Trigonal V2Mo from first principles

This crystal was built from V2W (P-3m1) by replacing W by Mo.

How was it computed?
The geometry is from r2SCAN (our DFT code, 500 eV cutoff) under symmetry constraints. Values from PBEsol (our DFT code) follow a separate relaxation.

Computing times, on virtual CPUs of a shared AMD EPYC server
Method | k-points | One run
r2SCAN (our DFT code) | 10×10×14 | 31 s on 1 CPU
PBEsol (our DFT code) | 10×10×14 | 21 s on 1 CPU
TM (VASP) | 10×10×14 | not given
SCAN (GPAW) | 10×10×14 | not given
HSE06 (our DFT code) | 8×8×11 | 63 s on 2 CPUs
HISS+SOC (our DFT code) | 8×8×11 | 2.5 min on 8 CPUs
RPA@r2SCAN (VASP) | n/a | not given
One run is the wall time to compute the 3-atom cell from scratch, at fixed geometry with those k-points, plus any analysis of its bands, orbitals and charges, which differs between methods. The RPA's time for a cell covers about twenty starts of its program, on the primitive cell and several k-meshes, which count as one run.

The plasma energy is the unscreened one, from the bands' slopes on the Fermi surface, which was sampled on a fine grid of its own, and not on the k-mesh. It is not the plasmon's energy, which is shifted by transitions between bands. Among metals that have been measured, Drude fits to optical data mostly come within 10% of such values for simple and noble metals. They are up to about 40% lower for transition metals and their compounds, and lower still for strongly correlated ones. The mean over directions is a root mean square. The resistivity is only the part that phonons cause in a perfect, ordered crystal, by the Boltzmann equation with harmonic phonons and no thermal expansion. In tests, half of 74 compounds measured 1.1 to 2 times r2SCAN's value, or 1.2 to 2.1 times PBEsol's, in part from their defects. A quarter measured more, carbides often several times as much, and a few about a third less than was computed. The mean over directions is the inverse of the mean conductivity, and is near a polycrystal's value.

Where are the atoms?
data_V2Mo
_symmetry_space_group_name_H-M 'P-3m1'
_symmetry_Int_Tables_number 164
_cell_length_a 4.22
_cell_length_b 4.22
_cell_length_c 2.724
_cell_angle_alpha 90
_cell_angle_beta 90
_cell_angle_gamma 120
loop_
_atom_site_label
_atom_site_fract_x
_atom_site_fract_y
_atom_site_fract_z
V1 0.3333 0.6667 0.3146
Mo1 0 0 0

What is known of its stability?
At 0 K, r2SCAN finds no imaginary vibration in a supercell of 240 atoms. The RPA's numerical error is about 5 meV per atom in a crystal with a clear gap and 15 in one without, or at times three times that, so it doesn't resolve smaller differences. In RPA@r2SCAN (VASP), at the r2SCAN geometry, this crystal's formation energy from the elements is −0.087 eV/atom.

What does the calculation predict?
Formation energy (eV/atom): r2SCAN gives −0.104, PBEsol gives −0.096
Volume per atom (Å³): r2SCAN gives 14.00, PBEsol gives 13.70
Resistivity from phonons at 300 K (mean over directions), in μΩ cm: r2SCAN gives 17.6, PBEsol gives 14.6
Drude plasma energy (mean over directions), in eV: r2SCAN gives 5.82, PBEsol gives 6.26

It has no band gap in r2SCAN, and the states at the Fermi level are mainly V d. It has none in HSE06 or HISS+SOC either.